Computed properties of Si3GeN4SeO (P1)

Si3GeN4SeO was derived from Si2N2O (Cmc21) by replacing 25% of the Si by Ge in an ordered pattern, then replacing 50% of the O by Se in an ordered pattern.

How was it computed?
PBEsol: plane-wave DFT (VASP), gave the structure
G0W0@PBE: many-body GW (VASP), at the PBEsol geometry
SevenNet-0+D3(BJ): machine-learned potential, relaxed for itself

Computing times, on virtual CPUs of a shared Intel Xeon (Granite Rapids) server
Method | k-points | One run
PBEsol (VASP) | 5×5×5 | not given
r2SCAN (our DFT code) | 5×5×5 | 2.5 min on 4 CPUs
HSE06@PBE (GPAW) | 3×3×3 | not given
G0W0@PBE (VASP) | 2×2×2 | not given
SevenNet-0+D3(BJ) | n/a | under 1 s on 1 CPU
One run is the wall time to compute the 10-atom cell from scratch, at fixed geometry with those k-points, plus any analysis of its bands, orbitals and charges, which differs between methods.

The G0W0@PBE k-mesh misses a band edge, which was reached by a step of 0.42 eV along the PBEsol bands.

What does the calculation predict?
Band gap (eV): PBEsol gives 3.53, G0W0@PBE gives 5.34
Formation energy (eV/atom): PBEsol gives −1.123, SevenNet-0+D3(BJ) gives −1.102
Volume per atom (Å³): PBEsol gives 13.07, SevenNet-0+D3(BJ) gives 12.97
Mean static permittivity: PBEsol gives 8.3
Bulk modulus (GPa): PBEsol gives 128, SevenNet-0+D3(BJ) gives 111

In PBEsol the gap is indirect; the valence edge is mainly N p and Se p.

What is known of its stability?
At 0 K, PBEsol finds no imaginary vibration at the zone centre.

Where are the atoms?
The crystal is triclinic (P1). Its primitive cell in extended XYZ format, in Å:
10
Lattice="4.8234 -2.7646 0.0414 4.8261 2.768 -0.0071 0.0199 -0.0429 4.8962" pbc="T T T"
N 2.312 0.498 3.137
N 7.833 -0.805 0.627
N 1.853 -0.919 0.616
N 7.389 0.492 3.053
Se 4.765 -0.775 0.919
O 4.865 1.747 3.401
Ge 1.806 0.763 1.383
Si 8.074 -0.941 3.813
Si 6.475 1.792 3.794
Si 7.79 0.742 1.382